Relaxed structures from a DFT study of interstitial P in BN (F-43m)

They can include metastable forms and reference structures, such as a clean host or a free molecule. Learned potentials proposed many of the starting structures, and made any amorphous part.

A periodic cell (B64N64P, charge -1), relaxed in r2SCAN with forces of up to 0.15 eV/Å left:
129
Lattice="-7.2194 0 7.2194 0 7.2194 7.2194 -7.2194 7.2194 0" pbc="T T T"
B -5.165 6.944 1.829
B -0.244 2.088 2.111
N -6.404 8.479 2.09
N -2.734 2.722 2.712
N -4.495 4.485 2.7
N -6.288 6.221 2.705
N -8.323 8.152 2.8
B -5.622 8.863 3.283
B -3.616 3.611 3.611
B -5.412 5.381 3.609
B -7.243 7.223 3.572
B -1.889 1.818 3.665
N -4.513 2.708 4.503
N -6.316 4.504 4.497
N -2.719 4.519 4.518
N -8.127 6.3 4.49
N -4.512 6.308 4.502
N -9.953 8.123 4.532
N -6.351 8.109 4.473
N -8.157 9.959 4.544
B -5.421 3.63 5.388
B -1.822 3.62 5.435
B -7.219 5.413 5.395
B -3.623 5.418 5.413
B -9.015 7.211 5.397
B -5.426 7.235 5.373
B -10.811 9.018 5.4
B -7.22 9.032 5.385
N -11.662 8.109 6.248
N -6.311 2.747 6.26
N -8.111 4.503 6.301
N -4.521 4.519 6.311
N -9.895 6.295 6.291
N -6.321 6.324 6.291
N -2.724 6.318 6.311
N -8.12 8.121 6.296
N -4.524 8.126 6.291
N -9.935 9.931 6.324
N -6.316 9.922 6.295
N -8.133 11.738 6.327
B -5.284 1.925 7.056
B -0.159 7.091 7.109
B -7.209 3.614 7.215
B -3.616 3.621 7.236
B -9.002 5.396 7.204
B -5.425 5.427 7.203
B -1.839 5.399 7.231
B -10.772 7.178 7.194
B -7.219 7.222 7.198
B -3.628 7.226 7.201
B -9.02 9.019 7.205
B -5.418 9.022 7.194
B -1.813 9.019 7.216
B -7.218 10.82 7.203
P -13.345 7.927 7.958
N -8.136 2.72 8.119
N -9.884 4.47 8.109
N -6.328 4.539 8.102
N -11.575 6.151 8.085
N -8.118 6.318 8.103
N -4.522 6.323 8.111
N -9.909 8.107 8.096
N -6.319 8.121 8.107
N -2.728 8.125 8.108
N -8.122 9.921 8.109
N -4.512 9.92 8.105
N -11.727 9.954 8.129
N -9.942 11.727 8.123
N -6.309 11.713 8.101
N -8.18 13.502 8.129
B -9.033 3.624 9.027
B -10.75 5.336 9.016
B -7.232 5.429 9.022
B -3.624 5.415 9.029
B -9.016 7.209 9.014
B -5.42 7.22 9.016
B -1.855 7.24 9.04
B -10.816 8.994 9.018
B -7.221 9.02 9.011
B -3.62 9.028 9.018
B -9.033 10.818 9.02
B -5.407 10.817 9.012
B -7.213 12.608 9.016
B -5.463 3.669 9.058
N -8.16 4.564 9.941
N -9.899 6.294 9.923
N -6.321 6.322 9.923
N -11.603 8.02 9.91
N -8.12 8.118 9.914
N -4.517 8.121 9.92
N -9.926 9.916 9.913
N -6.317 9.92 9.914
N -8.127 11.716 9.912
N -11.734 11.751 9.928
N -9.948 13.529 9.924
N -13.641 10.25 10.051
B -9.034 5.43 10.833
B -5.417 5.421 10.838
B -10.789 7.204 10.833
B -7.224 7.218 10.826
B -3.616 7.216 10.83
B -9.031 9.019 10.817
B -5.414 9.024 10.822
B -10.846 10.809 10.835
B -7.222 10.822 10.816
B -9.028 12.625 10.819
B -7.26 3.753 10.923
N -8.127 6.324 11.733
N -9.923 8.117 11.72
N -6.315 8.119 11.724
N -8.122 9.92 11.715
N -11.699 9.952 11.733
N -9.914 11.727 11.716
N -11.725 13.532 11.723
N -13.542 11.789 11.783
B -9.051 7.228 12.612
B -5.4 7.211 12.609
B -10.849 9.042 12.596
B -7.224 9.023 12.617
B -12.611 10.807 12.602
B -9.022 10.822 12.623
B -14.434 12.639 12.642
B -10.814 12.615 12.618
N -8.167 8.113 13.493
N -9.914 9.917 13.528
N -11.711 11.707 13.517
N -13.524 13.499 13.499
B -10.811 10.809 14.421
B -12.592 12.577 14.419

A periodic cell (B64N64P, net moment 1 μB), relaxed in r2SCAN with forces of up to 0.21 eV/Å left:
129
Lattice="-7.2194 0 7.2194 0 7.2194 7.2194 -7.2194 7.2194 0" pbc="T T T"
B -3.592 1.802 1.807
B -5.398 3.604 1.822
B -7.196 5.413 1.81
B -9.001 7.217 1.797
N -2.693 2.705 2.705
N -4.503 4.509 2.703
N -6.302 6.326 2.705
N -8.102 8.124 2.702
B -7.204 3.608 3.604
B -3.63 3.602 3.595
B -8.995 5.417 3.602
B -5.408 5.416 3.604
B -10.788 7.228 3.599
B -7.201 7.224 3.606
B -9.003 9.03 3.608
N -4.517 2.696 4.503
N -6.307 4.512 4.507
N -2.77 4.503 4.475
N -8.1 6.32 4.508
N -4.519 6.326 4.502
N -9.9 8.127 4.505
N -6.303 8.125 4.503
N -8.109 9.946 4.524
B -7.203 1.798 5.413
B -8.994 3.604 5.415
B -5.411 3.604 5.411
B -1.935 3.555 5.409
B -10.763 5.416 5.415
B -7.203 5.416 5.413
B -3.647 5.419 5.409
B -0.884 5.535 5.435
B -8.995 7.229 5.413
B -5.409 7.226 5.414
B -12.524 7.282 5.414
B -10.821 9.02 5.414
B -7.199 9.022 5.416
P -6.6 12.326 5.76
N -6.305 2.702 6.316
N -8.1 4.511 6.317
N -4.52 4.51 6.317
N -9.888 6.324 6.319
N -6.307 6.321 6.316
N -2.777 6.348 6.324
N -8.102 8.129 6.313
N -4.505 8.128 6.319
N -11.676 8.153 6.316
N -9.975 9.882 6.311
N -6.259 9.88 6.29
N -8.525 11.656 6.364
B -7.102 10.964 7.087
B -8.999 1.795 7.223
B -10.774 3.591 7.239
B -7.203 3.607 7.222
B -3.623 3.603 7.227
B -8.995 5.414 7.226
B -5.411 5.418 7.224
B -14.41 7.223 7.22
B -10.776 7.24 7.227
B -7.205 7.227 7.222
B -3.631 7.234 7.228
B -12.614 9.03 7.222
B -9.001 9.044 7.218
B -5.4 9.012 7.226
B -12.478 5.436 7.336
B -1.924 5.41 7.265
N -8.101 2.703 8.124
N -9.892 4.507 8.132
N -6.306 4.512 8.126
N -8.103 6.321 8.125
N -4.517 6.324 8.132
N -13.517 8.129 8.129
N -9.899 8.136 8.12
N -6.306 8.124 8.124
N -2.692 8.119 8.12
N -11.727 9.925 8.126
N -8.105 9.947 8.101
N -4.489 9.922 8.124
N -8.104 13.517 8.1
N -11.646 6.337 8.169
N -9.973 11.734 8.165
N -6.252 11.757 8.175
B -9.001 3.604 9.033
B -10.802 5.416 9.035
B -7.205 5.417 9.031
B -12.61 7.229 9.037
B -9.012 7.23 9.017
B -5.411 7.225 9.032
B -14.417 9.023 9.026
B -10.808 9.031 9.021
B -7.218 9.047 9.003
B -12.616 10.83 9.021
B -9.001 10.831 9.007
B -10.822 12.635 9.031
N -8.106 4.523 9.939
N -9.951 6.324 9.889
N -6.306 6.309 9.942
N -11.719 8.131 9.921
N -8.109 8.136 9.912
N -4.496 8.12 9.926
N -13.519 9.923 9.922
N -9.9 9.93 9.915
N -6.306 9.921 9.925
N -11.684 11.733 9.902
N -8.101 11.733 9.92
N -9.9 13.54 9.919
B -9.096 5.429 10.763
B -10.834 7.229 10.822
B -7.237 7.22 10.825
B -12.612 9.016 10.823
B -9.012 9.033 10.821
B -5.412 9.015 10.825
B -14.417 10.825 10.822
B -10.78 10.825 10.813
B -12.539 12.639 10.774
N -8.345 6.44 11.583
N -13.286 11.624 11.602
N -6.305 8.101 11.74
N -9.951 8.158 11.725
N -11.655 9.887 11.713
N -8.102 9.922 11.727
N -9.889 11.729 11.724
N -11.672 13.544 11.722
B -9.087 7.277 12.619
B -10.804 9.017 12.635
B -12.493 10.721 12.616
N -8.102 8.109 13.521
N -9.892 9.915 13.54
N -11.633 11.718 13.549
N -13.241 13.684 13.659

A periodic cell (B64N64P, charge -1), relaxed in r2SCAN with forces of up to 0.11 eV/Å left:
129
Lattice="-7.2194 0 7.2194 0 7.2194 7.2194 -7.2194 7.2194 0" pbc="T T T"
B -7.205 7.206 0.013
N -2.203 2.486 0.712
B -3.354 1.915 1.651
B -5.367 3.592 1.796
B -7.098 8.887 1.93
B -1.823 3.891 2.087
N -4.498 4.517 2.716
N -6.308 6.303 2.705
N -8.133 8.078 2.728
N -2.687 2.791 2.842
B -3.604 0.011 3.604
B -5.369 1.79 3.597
B -5.407 5.404 3.606
B -7.23 7.195 3.617
B -3.606 7.211 3.604
B -9.014 9.045 3.641
B -5.41 9.025 3.616
B -3.608 3.621 3.659
N -4.498 2.709 4.523
N -6.309 4.505 4.502
N -2.697 4.532 4.546
N -8.121 6.309 4.506
N -4.514 6.305 4.506
N -9.91 8.124 4.524
N -6.323 8.11 4.505
N -8.093 9.935 4.535
B -7.206 1.809 5.409
B -5.388 3.6 5.397
B -10.817 5.406 5.428
B -7.229 5.418 5.394
B -3.607 5.4 5.414
B -12.614 7.22 5.423
B -9.014 7.22 5.419
B -5.429 7.203 5.406
B -1.802 7.204 5.408
B -10.813 9.025 5.419
B -7.197 9.026 5.426
B -9.007 10.835 5.431
N -6.272 2.712 6.279
N -8.133 4.532 6.273
N -4.508 4.504 6.317
N -9.909 6.326 6.322
N -6.323 6.306 6.311
N -2.71 6.27 6.289
N -11.712 8.124 6.323
N -8.104 8.123 6.322
N -4.536 8.085 6.285
N -9.911 9.925 6.325
N -6.29 9.923 6.323
N -8.098 11.726 6.325
B -2.112 8.751 6.954
B -7.105 3.727 7.082
B -12.591 5.396 7.218
B -9.012 5.443 7.244
B -5.413 5.412 7.228
B -3.677 7.09 7.193
B -10.813 7.218 7.226
B -7.197 7.224 7.228
B -12.615 9.021 7.222
B -9.005 9.023 7.226
B -5.38 9.015 7.221
B -10.82 10.826 7.221
B -7.187 10.822 7.225
B -9.012 12.614 7.214
B -10.637 3.5 7.289
N -2.798 7.825 8.046
N -6.278 4.55 8.134
N -11.717 6.322 8.129
N -8.093 6.335 8.136
N -4.547 6.265 8.12
N -13.489 8.081 8.132
N -9.911 8.124 8.126
N -6.29 8.122 8.124
N -11.723 9.925 8.125
N -8.1 9.922 8.123
N -4.482 9.916 8.108
N -9.918 11.721 8.122
N -6.284 11.719 8.121
N -8.097 13.504 8.116
N -9.907 4.643 8.2
P -8.012 2.885 8.306
B -10.825 5.456 9.043
B -12.609 7.196 9.022
B -9.006 7.229 9.037
B -5.375 7.237 9.046
B -10.82 9.019 9.028
B -7.186 9.022 9.025
B -12.612 10.833 9.036
B -9.008 10.822 9.023
B -10.831 12.621 9.027
B -7.194 12.614 9.017
B -9.042 14.369 8.993
B -7.189 5.47 9.07
N -6.287 6.341 9.95
N -11.725 8.116 9.924
N -8.098 8.124 9.927
N -4.488 8.105 9.949
N -9.917 9.921 9.921
N -6.284 9.919 9.919
N -11.724 11.729 9.931
N -8.105 11.72 9.919
N -9.923 13.509 9.93
N -9.916 6.345 9.952
N -13.491 9.932 9.974
N -8.071 4.674 10.093
B -9.011 9.012 10.818
B -10.83 10.825 10.823
B -7.193 10.816 10.814
B -9.024 12.624 10.822
B -9.007 5.493 10.916
B -7.192 7.238 10.851
B -14.407 10.865 10.892
B -12.61 12.648 10.851
N -9.929 8.091 11.692
N -6.298 8.128 11.744
N -11.764 9.919 11.689
N -8.096 9.916 11.704
N -9.922 11.731 11.708
N -11.708 13.539 11.744
N -8.1 6.357 11.779
N -13.503 11.747 11.765
B -10.891 8.994 12.517
B -9.039 10.793 12.569
B -12.596 10.837 12.658
B -14.411 12.646 12.661
N -10.014 9.856 13.254
N -8.111 8.111 13.531
N -11.695 11.738 13.535
N -13.514 13.539 13.549

A periodic cell (B64N64P, net moment 1 μB), relaxed in r2SCAN with forces of up to 0.15 eV/Å left:
129
Lattice="-7.2194 0 7.2194 0 7.2194 7.2194 -7.2194 7.2194 0" pbc="T T T"
B -7.208 7.207 0.011
N -2.039 2.386 0.714
B -3.524 1.835 1.754
B -5.386 3.6 1.802
B -7.199 5.399 1.803
B -7.057 8.87 1.954
B -1.839 3.859 2.058
N -4.499 4.512 2.712
N -6.305 6.303 2.706
N -8.117 8.079 2.73
N -2.698 2.76 2.806
B -5.383 1.804 3.605
B -7.199 3.603 3.6
B -3.606 3.617 3.649
B -5.404 5.406 3.606
B -10.811 7.226 3.609
B -7.22 7.193 3.622
B -3.606 7.212 3.605
B -9.009 9.039 3.635
B -5.394 9.02 3.631
B -7.192 10.865 3.673
N -4.494 2.708 4.516
N -6.304 4.507 4.5
N -2.698 4.527 4.538
N -8.115 6.31 4.508
N -4.511 6.307 4.507
N -9.907 8.122 4.52
N -6.316 8.111 4.511
N -8.097 9.935 4.529
B -7.206 1.808 5.402
B -5.38 3.603 5.391
B -10.812 5.416 5.419
B -7.219 5.423 5.391
B -3.606 5.401 5.414
B -12.614 7.223 5.421
B -9.01 7.219 5.418
B -5.424 7.204 5.406
B -1.799 7.197 5.398
B -10.81 9.024 5.418
B -7.202 9.023 5.424
B -9.01 10.835 5.428
N -6.262 2.708 6.27
N -8.119 4.533 6.272
N -4.504 4.505 6.316
N -9.909 6.321 6.319
N -6.318 6.309 6.311
N -2.711 6.28 6.296
N -11.711 8.122 6.321
N -8.107 8.121 6.321
N -4.534 8.092 6.292
N -9.911 9.926 6.322
N -6.298 9.924 6.32
N -8.102 11.729 6.323
B -2.092 8.739 6.93
B -7.074 3.733 7.057
B -10.798 3.59 7.218
B -12.611 5.411 7.225
B -9.009 5.43 7.233
B -5.404 5.418 7.223
B -3.675 7.111 7.194
B -10.811 7.219 7.224
B -7.203 7.221 7.224
B -12.606 9.02 7.22
B -9.007 9.023 7.224
B -5.399 9.013 7.216
B -10.817 10.827 7.22
B -7.198 10.825 7.224
B -9.015 12.618 7.216
N -6.268 4.556 8.135
N -11.713 6.317 8.126
N -8.1 6.327 8.133
N -4.54 6.275 8.119
N -2.81 7.867 8.084
N -13.482 8.077 8.13
N -9.912 8.122 8.125
N -6.298 8.12 8.123
N -11.719 9.926 8.126
N -8.104 9.924 8.123
N -4.491 9.918 8.107
N -9.917 11.724 8.123
N -6.293 11.723 8.121
N -8.102 13.512 8.117
N -9.922 4.583 8.157
P -7.908 2.915 8.337
B -10.825 5.438 9.034
B -12.6 7.191 9.027
B -9.011 7.226 9.035
B -5.389 7.23 9.033
B -10.816 9.019 9.029
B -7.198 9.023 9.025
B -12.596 10.835 9.041
B -9.01 10.824 9.025
B -10.825 12.624 9.027
B -9.031 14.377 9.005
B -7.195 5.47 9.068
N -9.918 6.336 9.943
N -6.287 6.344 9.947
N -11.72 8.116 9.928
N -8.103 8.123 9.928
N -4.481 8.128 9.928
N -9.917 9.924 9.925
N -6.293 9.922 9.921
N -11.717 11.734 9.934
N -8.108 11.723 9.922
N -9.918 13.515 9.933
N -13.471 9.932 9.992
N -8.089 4.664 10.08
B -7.197 7.237 10.846
B -9.015 9.016 10.821
B -10.823 10.827 10.827
B -12.611 12.647 10.846
B -9.017 12.626 10.826
B -9.011 5.487 10.908
N -9.929 8.103 11.705
N -6.295 8.128 11.736
N -11.75 9.922 11.705
N -8.105 9.919 11.714
N -9.919 11.734 11.716
N -11.71 13.542 11.739
N -8.103 6.35 11.768
N -13.507 11.75 11.762
B -10.886 9.004 12.55
B -12.614 10.832 12.647
B -9.03 10.809 12.586
B -14.418 12.647 12.658
N -10.024 9.902 13.333
N -8.112 8.096 13.509
N -11.709 11.736 13.54
N -13.516 13.541 13.547

A periodic cell (B140N140P, charge -1), relaxed in r2SCAN with forces of up to 0.19 eV/Å left:
281
Lattice="0 -10.829 -7.2194 10.829 7.2194 0 7.2194 0 10.829" pbc="T T T"
N 2.726 -8.097 -6.305
N 9.942 -4.512 -6.338
N 0.899 -9.788 -6.244
B 3.635 -8.957 -5.373
B 1.808 -7.204 -5.404
B 5.438 -7.196 -5.407
B 7.242 -5.407 -5.416
B 9.054 -3.616 -5.424
B 10.809 -1.745 -5.397
B 1.768 -10.534 -5.131
N 0.898 -8.074 -4.478
N 4.541 -8.082 -4.49
N 2.717 -6.309 -4.509
N 6.334 -6.303 -4.507
N 4.522 -4.512 -4.514
N 8.138 -4.508 -4.516
N 6.325 -2.711 -4.518
N 9.921 -2.687 -4.499
N 2.745 -9.748 -4.342
B 3.623 -7.189 -3.587
B 7.231 -7.211 -3.601
B 1.8 -5.425 -3.62
B 5.43 -5.406 -3.607
B 9.049 -5.426 -3.623
B 3.615 -3.616 -3.618
B 7.233 -3.612 -3.614
B 10.806 -3.581 -3.552
B 5.421 -1.811 -3.617
B 9.02 -1.801 -3.608
B 10.818 0.014 -3.602
B 1.807 -8.923 -3.513
N 6.325 -8.11 -2.694
N 4.525 -6.3 -2.697
N 8.123 -6.312 -2.697
N 2.708 -4.53 -2.725
N 6.325 -4.508 -2.705
N 9.913 -4.501 -2.68
N 4.515 -2.715 -2.713
N 8.119 -2.706 -2.704
N 11.724 -2.659 -2.655
N 6.327 -0.906 -2.722
N 9.915 -0.894 -2.7
N 8.109 0.897 -2.714
N 11.722 0.902 -2.709
N 2.716 -8.055 -2.645
B 3.616 -8.994 -1.774
B 5.424 -7.208 -1.794
B 9.025 -7.217 -1.805
B 3.614 -5.411 -1.799
B 7.226 -5.412 -1.802
B 10.823 -5.406 -1.801
B 1.785 -3.659 -1.85
B 5.419 -3.611 -1.804
B 9.017 -3.607 -1.795
B 12.629 -3.585 -1.786
B 3.607 -1.806 -1.819
B 7.219 -1.809 -1.807
B 10.818 -1.784 -1.781
B 5.435 -0.002 -1.832
B 9.009 -0.005 -1.806
B 12.63 0.03 -1.775
B 7.209 1.803 -1.812
B 10.809 1.779 -1.826
N 4.519 -8.105 -0.886
N 8.122 -8.116 -0.901
N 2.708 -6.305 -0.888
N 6.322 -6.31 -0.896
N 9.925 -6.31 -0.899
N 4.514 -4.511 -0.9
N 8.12 -4.508 -0.892
N 11.729 -4.5 -0.895
N 2.7 -2.74 -0.933
N 6.318 -2.71 -0.899
N 9.918 -2.698 -0.887
N 13.536 -2.687 -0.889
N 4.552 -0.897 -0.946
N 8.108 -0.907 -0.899
N 11.722 -0.884 -0.882
N 6.318 0.904 -0.906
N 9.903 0.887 -0.906
N 11.705 2.647 -0.945
N 8.1 2.694 -0.912
N 9.879 4.474 -0.945
B 1.48 -2.086 -0.28
B 3.732 0.134 -0.136
B 5.418 -9.015 0.01
B 3.611 -7.21 0.012
B 7.223 -7.216 0.005
B 5.419 -5.415 0.005
B 9.025 -5.412 0.004
B 12.631 -5.407 -0.001
B 3.602 -3.623 0.009
B 7.22 -3.614 0.006
B 10.826 -3.602 0.006
B 14.436 -3.599 0.003
B 5.419 -1.811 0.003
B 9.014 -1.804 0.008
B 12.63 -1.791 0.011
B 7.206 -0.007 0.004
B 10.814 0.003 0.008
B 5.447 1.842 0.006
B 8.981 1.772 0.001
B 12.623 1.794 -0.003
B 10.731 3.471 -0.036
B 7.232 3.622 0.001
B 9.042 5.41 -0.008
B 0.165 -0.1 0.055
N 1.419 -1.127 0.703
N 11.614 4.213 0.819
N 6.322 -8.113 0.901
N 4.517 -6.316 0.908
N 8.128 -6.315 0.906
N 11.731 -6.31 0.901
N 2.711 -4.537 0.901
N 6.329 -4.524 0.91
N 9.926 -4.508 0.907
N 13.535 -4.505 0.901
N 4.55 -2.754 0.917
N 8.116 -2.708 0.911
N 11.729 -2.7 0.908
N 15.338 -2.698 0.901
N 6.308 -0.907 0.911
N 9.915 -0.903 0.911
N 13.534 -0.894 0.909
N 8.094 0.882 0.908
N 11.718 0.899 0.908
N 4.572 0.969 0.917
N 9.854 2.636 0.898
N 6.339 2.731 0.908
N 8.133 4.516 0.901
P 2.824 -0.711 1.097
B 11.078 5.54 1.633
B 7.217 -9.03 1.81
B 5.418 -7.221 1.806
B 9.026 -7.218 1.805
B 7.226 -5.422 1.808
B 10.831 -5.411 1.805
B 5.435 -3.638 1.813
B 9.023 -3.611 1.81
B 12.636 -3.604 1.805
B 16.253 -3.602 1.804
B 7.216 -1.81 1.815
B 10.824 -1.804 1.81
B 14.442 -1.8 1.806
B 5.439 0.013 1.826
B 9.01 -0.007 1.813
B 12.628 0.003 1.809
B 7.223 1.812 1.818
B 10.802 1.787 1.81
B 14.438 1.795 1.807
B 12.594 3.544 1.775
B 9.036 3.619 1.821
B 3.734 -1.939 1.946
N 6.33 -9.915 2.69
N 8.126 -8.111 2.706
N 6.317 -6.316 2.708
N 9.933 -6.314 2.708
N 4.508 -4.523 2.713
N 8.124 -4.516 2.712
N 11.736 -4.509 2.706
N 15.347 -4.511 2.699
N 6.323 -2.713 2.72
N 9.925 -2.709 2.711
N 13.54 -2.705 2.706
N 8.115 -0.908 2.718
N 11.727 -0.904 2.709
N 15.342 -0.899 2.705
N 6.324 0.912 2.727
N 9.912 0.889 2.717
N 13.531 0.898 2.71
N 8.117 2.704 2.719
N 11.712 2.679 2.717
N 9.922 4.489 2.733
N 13.513 4.474 2.736
N 4.57 -0.89 2.782
N 11.729 6.414 2.842
B 9.024 -8.993 3.628
B 7.218 -7.218 3.607
B 10.841 -7.209 3.613
B 5.409 -5.42 3.609
B 9.028 -5.417 3.609
B 12.645 -5.408 3.609
B 7.22 -3.617 3.615
B 10.833 -3.611 3.608
B 14.455 -3.609 3.605
B 9.022 -1.811 3.615
B 12.636 -1.807 3.606
B 16.264 -1.816 3.597
B 7.225 0.003 3.627
B 10.822 -0.006 3.614
B 14.438 -0.004 3.607
B 5.429 1.825 3.63
B 9.021 1.807 3.62
B 12.619 1.796 3.613
B 10.811 3.621 3.601
B 14.416 3.587 3.626
B 12.622 5.444 3.637
B 5.441 -1.803 3.651
B 3.626 0.046 3.674
N 8.124 -6.317 4.509
N 11.745 -6.307 4.514
N 6.311 -4.52 4.509
N 9.932 -4.516 4.51
N 13.547 -4.508 4.509
N 4.502 -2.711 4.518
N 8.122 -2.716 4.515
N 11.736 -2.711 4.509
N 15.354 -2.709 4.506
N 6.333 -0.901 4.537
N 9.924 -0.91 4.515
N 13.537 -0.908 4.508
N 17.132 -0.877 4.512
N 4.531 0.929 4.548
N 8.123 0.901 4.523
N 11.725 0.892 4.516
N 15.332 0.903 4.51
N 9.924 2.699 4.525
N 13.523 2.694 4.522
N 11.725 4.52 4.522
N 13.541 6.338 4.532
B 7.214 -5.424 5.406
B 10.839 -5.411 5.414
B 5.402 -3.618 5.408
B 9.025 -3.621 5.408
B 12.645 -3.611 5.41
B 7.221 -1.812 5.422
B 10.832 -1.813 5.41
B 14.449 -1.81 5.406
B 5.42 0.01 5.43
B 9.024 -0.004 5.42
B 12.633 -0.007 5.41
B 16.232 0.004 5.407
B 7.223 1.811 5.422
B 10.824 1.803 5.415
B 14.427 1.798 5.412
B 12.621 3.613 5.412
B 14.428 5.423 5.415
N 8.117 -4.531 6.298
N 6.302 -2.721 6.3
N 9.93 -2.72 6.306
N 8.122 -0.912 6.315
N 11.736 -0.911 6.309
N 15.338 -0.901 6.312
N 6.317 0.912 6.319
N 9.927 0.898 6.316
N 13.53 0.897 6.313
N 17.134 0.904 6.312
N 11.726 2.709 6.315
N 15.326 2.701 6.31
N 13.525 4.516 6.313
N 15.322 6.323 6.304
B 7.204 -3.641 7.188
B 9.022 -1.825 7.201
B 7.205 -0.002 7.204
B 10.833 -0.007 7.207
B 14.438 -0.005 7.208
B 9.02 1.808 7.212
B 12.627 1.804 7.211
B 16.228 1.798 7.21
B 10.826 3.617 7.213
B 14.423 3.608 7.209
B 16.207 5.412 7.185
N 8.102 -2.758 8.058
N 6.253 -0.912 8.051
N 9.938 -0.917 8.093
N 8.114 0.909 8.094
N 11.731 0.902 8.109
N 9.927 2.72 8.108
N 13.525 2.706 8.114
N 17.125 2.689 8.102
N 15.318 4.506 8.102
B 7.131 -1.844 8.886
B 8.995 -0.035 8.954
B 10.818 1.822 8.999
B 12.634 3.615 9.02
B 16.212 3.594 9.004
B 14.441 5.418 9.019
N 8.009 -0.979 9.634
N 9.913 0.929 9.881
N 11.736 2.718 9.924
N 13.539 4.518 9.923
